Relaxed structures: PtCoOSe

Films of PtCoOSe with (11-20) faces were cut to different thicknesses. Each has the bulk's composition, and bare surfaces. Indices refer to the conventional cell of the ordered crystal (R3m). The in-plane lattice was held at the bulk's, and all atoms relaxed.

The (11-20) surface of PtCoOSe (R3m), 4.7 Å film, relaxed in PBE (VASP):
12
Lattice="6.9078 0.0013 0 -1.4274 5.2461 0 0 0 16.1411" pbc="T T F"
Se 1.35 3.258 6.222
Co 3.706 0.119 6.721
O 4.155 1.923 6.716
Pt 6.027 2.603 6.794
Se 1.986 0.616 8.071
Co 2.862 2.695 8.071
O 3.357 4.588 8.071
Pt 5.276 5.161 8.071
Pt 6.027 2.603 9.347
Co 3.706 0.119 9.42
O 4.155 1.923 9.425
Se 1.35 3.258 9.919

The (11-20) surface of PtCoOSe (R3m), 6.3 Å film, relaxed in PBE (VASP):
16
Lattice="6.9078 0.0013 0 -1.4274 5.2461 0 0 0 17.7117" pbc="T T F"
Se 1.123 3.422 6.249
O 4.006 2.099 6.595
Pt 5.871 2.762 6.673
Co 4.389 0.741 7.72
Co 2.565 2.567 7.77
Se 2.059 0.334 7.924
Pt 5.389 4.802 8.226
O 3.427 4.263 8.29
O 4.141 1.64 9.422
Pt 6.102 2.179 9.486
Se 1.346 2.957 9.787
Co 1.852 5.19 9.942
Co 3.675 3.364 9.992
Pt 6.585 0.139 11.038
O 3.292 4.722 11.117
Se 1.837 0.799 11.462

The (11-20) surface of PtCoOSe (R3m), 7.9 Å film, relaxed in PBE (VASP):
20
Lattice="6.9078 0.0013 0 -1.4274 5.2461 0 0 0 19.2822" pbc="T T F"
Se 1.389 3.26 6.23
Co 3.826 0.106 6.741
O 4.23 1.925 6.808
Pt 6.08 2.612 6.967
Se 2.03 0.577 7.984
Co 2.868 2.665 7.992
Pt 5.273 5.178 8.104
O 3.336 4.633 8.169
Co 3.487 0.077 9.641
O 3.961 2.063 9.641
Pt 5.938 2.614 9.641
Se 1.337 3.186 9.641
O 3.336 4.633 11.113
Pt 5.273 5.178 11.179
Se 2.03 0.577 11.299
Co 2.868 2.665 11.291
Pt 6.08 2.612 12.315
Co 3.826 0.106 12.541
O 4.23 1.925 12.474
Se 1.389 3.26 13.052

The (11-20) surface of PtCoOSe (R3m), 9.4 Å film, relaxed in PBE (VASP):
24
Lattice="6.9078 0.0013 0 -1.4274 5.2461 0 0 0 20.8528" pbc="T T F"
Se 1.404 3.275 6.226
Co 3.878 0.108 6.765
O 4.261 1.93 6.827
Pt 6.107 2.634 7.029
Se 2.056 0.572 7.985
Co 2.889 2.665 7.983
O 3.362 4.622 8.206
Pt 5.292 5.172 8.168
Se 1.311 3.184 9.604
Co 3.506 0.054 9.65
O 3.966 2.057 9.678
Pt 5.925 2.59 9.753
Pt 5.211 5.213 11.099
Se 2.024 0.561 11.249
Co 2.793 2.677 11.203
O 3.253 4.681 11.174
O 4.076 1.999 12.647
Pt 6.006 2.549 12.685
Co 3.603 0.042 12.87
Se 1.342 3.195 12.868
Pt 6.821 0.011 13.823
O 3.548 4.553 14.026
Co 3.165 2.731 14.087
Se 2.117 0.652 14.626
